Hexagonal V3Te4 from first principles

V3Te4 was derived from Nb3Te4 (P63/m) by replacing Nb by V.

Method
The geometry is from r2SCAN (VASP, 500 eV cutoff) under symmetry constraints. Values from PBE (GPAW), the machine-learned potential MACE-MPA-0 and PBEsol (VASP) follow a separate relaxation.

Computing times, on virtual CPUs of a shared server
Method | k-points | One run
r2SCAN (VASP) | 4×4×9 | not given
PBE (GPAW) | 4×4×9 | 80 s on 8 CPUs
PBEsol (VASP) | 4×4×9 | not given
rSCAN (VASP) | 4×4×9 | not given
MACE-MPA-0 | n/a | under 1 s on 1 CPU
One run is the wall time to compute the 14-atom cell from scratch, at fixed geometry with those k-points, plus any analysis of its bands, orbitals and charges, which differs between methods.

The density of states is a broadened average over interpolated bands, and can be 20% or more from the value at the Fermi level itself.

Structure
The crystal is hexagonal (P63/m). Its primitive cell in POSCAR format:
V3Te4
1.0
8.9425 5.163 0
-8.9425 5.163 0
0 0 3.5617
V Te
6 8
Direct
0.4897 0.1008 0.25
0.3889 0.4897 0.75
0.1008 0.6111 0.75
0.8992 0.3889 0.25
0.6111 0.5103 0.25
0.5103 0.8992 0.75
0.6667 0.3333 0.75
0.3333 0.6667 0.25
0.3375 0.2778 0.25
0.0598 0.3375 0.75
0.2778 0.9402 0.75
0.7222 0.0598 0.25
0.9402 0.6625 0.25
0.6625 0.7222 0.75

Properties
Property | r2SCAN | PBE | MACE-MPA-0 | PBEsol
Formation energy (eV/atom) | −0.340 | −0.300 | −0.322 | −0.322
Volume per atom (Å³) | 23.49 | 23.41 | 25.48 | 22.29
Bulk modulus (GPa) | n/a | n/a | 30 | n/a
Density of states within 0.4 eV of E_F (states/eV per atom) | 0.58 | 0.75 | n/a | 0.71

It has no band gap in r2SCAN, and the states at the Fermi level are mainly V d.

Experiment
A sample of this composition has been made, with a cell that fits C2/m (Ohtani et al., 1989).

Stability
At 0 K, MACE-MPA-0 finds no imaginary vibration in a supercell of 56 atoms.